Relaxed structures: InAl3O6

In InAl3O6, every In atom was replaced by Ga or Lu. Each began in the structure of InAl3O6, and the atoms and the lattice relaxed within its symmetry.

InAl3O6 (R-3), relaxed in PBE (Quantum ESPRESSO):
{"group": "R-3", "cell": {"a": 4.996, "c": 27.14}, "sites": [["Al", "6c", 0, 0, 0.1752], ["Al", "6c", 0, 0, 0.3261], ["Al", "6c", 0, 0, 0.4297], ["In", "6c", 0, 0, 0.0695], ["O", "18f", 0.0028, 0.3196, 0.1277], ["O", "18f", 0.0251, 0.6261, 0.0408]]}

GaAl3O6 (R-3), held on the lattice of InAl3O6, relaxed in PBE (Quantum ESPRESSO):
{"group": "R-3", "cell": {"a": 4.996, "c": 27.14}, "sites": [["Al", "6c", 0, 0, 0.0722], ["Al", "6c", 0, 0, 0.1754], ["Al", "6c", 0, 0, 0.325], ["Ga", "6c", 0, 0, 0.4283], ["O", "18f", 0.0016, 0.6905, 0.6261], ["O", "18f", 0.0119, 0.3051, 0.8744]]}
